Tetragonal TiRh4 from first principles

This crystal was derived from TiCu4 (I4/m) by replacing Cu by Rh.

The geometry is from r2SCAN (our DFT code, 500 eV cutoff) under symmetry constraints. Values from PBEsol (our DFT code) follow a separate relaxation.

Computing times, on virtual CPUs of a shared AMD EPYC server
Method | k-points | One run
r2SCAN (our DFT code) | 12×12×12 | 78 s on 1 CPU
PBEsol (our DFT code) | 12×12×12 | 45 s on 1 CPU
LAK (VASP) | 12×12×12 | not given
mBEEF (VASP) | 12×12×12 | not given
HSEsol (our DFT code) | 10×10×10 | 46 s on 8 CPUs
HSE06 (our DFT code) | 10×10×10 | 36 s on 8 CPUs
One run is the wall time to compute the 5-atom cell from scratch, at fixed geometry with those k-points, plus any analysis of its bands, orbitals and charges, which differs between methods.

The plasma energy is the unscreened one, from the bands' slopes on the Fermi surface, which was sampled on a fine grid of its own, and not on the k-mesh. It is not the plasmon's energy, which is shifted by transitions between bands. Among metals that have been measured, Drude fits to optical data mostly come within 10% of such values for simple and noble metals. They are up to about 40% lower for transition metals and their compounds, and lower still for strongly correlated ones. The mean over directions is a root mean square. The resistivity is only the part that phonons cause in a perfect, ordered crystal, by the Boltzmann equation with harmonic phonons and no thermal expansion. In tests, half of 74 compounds measured 1.1 to 2 times r2SCAN's value, or 1.2 to 2.1 times PBEsol's, in part from their defects. A quarter measured more, carbides often several times as much, and a few about a third less than was computed. The mean over directions is the inverse of the mean conductivity, and is near a polycrystal's value.

{"space_group": "I4/m (No. 87)", "abc_angstrom": [6.005, 6.005, 3.877], "angles": [90, 90, 90], "sites": [["Ti", "2a", 0, 0, 0], ["Rh", "8h", 0.1968, 0.3969, 0]]}

Method | Formation energy (eV/atom) | Volume per atom (Å³) | Resistivity from phonons at 300 K (mean over directions), in μΩ cm | Drude plasma energy (mean over directions), in eV
r2SCAN | −0.474 | 13.98 | 26.3 | 3.85
PBEsol | −0.446 | 13.75 | 24.7 | 3.88

It has no band gap in r2SCAN, and the states at the Fermi level are mainly Rh d. It has none in HSEsol or HSE06 either.

At 0 K, r2SCAN finds no imaginary vibration in a supercell of 320 atoms.